Computed properties of Hf2ZrTi2N5 (Imm2)

The starting structure is that of TiN (Fm-3m), with 1/5 of the Ti replaced by Zr and 2/5 of the Ti replaced by Hf in one ordered arrangement.

How was it computed?
VASP relaxed the cell in PBEsol, with PBE PAW potentials (N, Ti_sv, Zr_sv, Hf_pv), a 520 eV cutoff, Gaussian smearing of 0.1 eV. A copy was also relaxed with the machine-learned potential PET-OMAD-S.

Computing times, on virtual CPUs of a shared server
Method | k-points | One run
PBEsol (VASP) | 10×10×10 | 2.7 min on 6 CPUs
revTPSS (VASP) | 10×10×10 | 6.4 min on 8 CPUs
PET-OMAD-S | n/a | under 1 s on 1 CPU
One run is the wall time to compute the 10-atom cell from scratch, at fixed geometry with those k-points, plus any analysis of its bands, orbitals and charges, which differs between methods.

The density of states is a broadened average over interpolated bands, and can be 20% or more from the value at the Fermi level itself.

Where are the atoms?
data_Hf2ZrTi2N5
_symmetry_space_group_name_H-M 'Imm2'
_symmetry_Int_Tables_number 44
_cell_length_a 3.11
_cell_length_b 4.416
_cell_length_c 15.563
_cell_angle_alpha 90
_cell_angle_beta 90
_cell_angle_gamma 90
loop_
_atom_site_label
_atom_site_fract_x
_atom_site_fract_y
_atom_site_fract_z
N1 0 0.5 0.004
N2 0.5 0 0.0933
N3 0 0.5 0.1969
N4 0.5 0 0.3026
N5 0 0.5 0.4028
Ti1 0 0 0.0026
Ti2 0 0 0.5979
Zr1 0 0 0.1949
Hf1 0 0 0.7996
Hf2 0 0 0.4053

What does the calculation predict?
Property | PBEsol | PET-OMAD-S
Formation energy (eV/atom) | −1.935 | −1.925
Volume per atom (Å³) | 10.69 | 10.68
Bulk modulus (GPa) | n/a | 248
Density of states at E_F (states/eV per atom) | 0.35 | n/a

It has no band gap in PBEsol, and the states at the Fermi level are mainly Ti d and Hf d.

What is known of its stability?
At 0 K, PET-OMAD-S finds no imaginary vibration in a supercell of 80 atoms.